Relaxed structures: CoPt2NiGe4

In CoPt2NiGe4, every Ge atom was replaced by Al or Si. Each began in the structure of CoPt2NiGe4, and the atoms and the lattice relaxed within its symmetry.

CoPt2NiAl4 (Pm), relaxed in r2SCAN (VASP):
{"group": "Pm", "cell": {"a": 5.151, "b": 3.931, "c": 5.508, "beta": 108.92}, "sites": [["Al", "1a", 0.7094, 0, 0.1078], ["Al", "1a", 0.8861, 0, 0.6535], ["Al", "1b", 0.108, 0.5, 0.3433], ["Al", "1b", 0.2953, 0.5, 0.8963], ["Co", "1a", 0.1963, 0, 0.0974], ["Ni", "1b", 0.813, 0.5, 0.8998], ["Pt", "1a", 0.3764, 0, 0.6404], ["Pt", "1b", 0.6155, 0.5, 0.3615]]}

CoPt2NiAl4 (Pm), relaxed in PBEsol (VASP):
{"group": "Pm", "cell": {"a": 5.145, "b": 3.927, "c": 5.499, "beta": 108.9}, "sites": [["Al", "1a", 0.7084, 0, 0.108], ["Al", "1a", 0.8866, 0, 0.6538], ["Al", "1b", 0.108, 0.5, 0.3431], ["Al", "1b", 0.2963, 0.5, 0.8963], ["Co", "1a", 0.1967, 0, 0.0978], ["Ni", "1b", 0.8114, 0.5, 0.8989], ["Pt", "1a", 0.377, 0, 0.6384], ["Pt", "1b", 0.6156, 0.5, 0.3639]]}

CoPt2NiSi4 (Pm), held on the lattice of CoPt2NiGe4, relaxed in r2SCAN (VASP):
{"group": "Pm", "cell": {"a": 5.421, "b": 3.582, "c": 6.061, "beta": 90.26}, "sites": [["Co", "1a", 0.9983, 0, 0.799], ["Ni", "1b", 0.0022, 0.5, 0.1971], ["Pt", "1a", 0.4958, 0, 0.7044], ["Pt", "1b", 0.5069, 0.5, 0.295], ["Si", "1a", 0.1651, 0, 0.4251], ["Si", "1a", 0.705, 0, 0.0772], ["Si", "1b", 0.291, 0.5, 0.9171], ["Si", "1b", 0.8357, 0.5, 0.585]]}

CoPt2NiSi4 (Pm), held on the lattice of CoPt2NiGe4, relaxed in PBEsol (VASP):
{"group": "Pm", "cell": {"a": 5.409, "b": 3.574, "c": 6.006, "beta": 90.29}, "sites": [["Co", "1a", 0.001, 0, 0.8013], ["Ni", "1b", 0.9995, 0.5, 0.1953], ["Pt", "1a", 0.4988, 0, 0.7013], ["Pt", "1b", 0.5042, 0.5, 0.2979], ["Si", "1a", 0.1659, 0, 0.4216], ["Si", "1a", 0.7049, 0, 0.0786], ["Si", "1b", 0.2907, 0.5, 0.9151], ["Si", "1b", 0.835, 0.5, 0.5888]]}
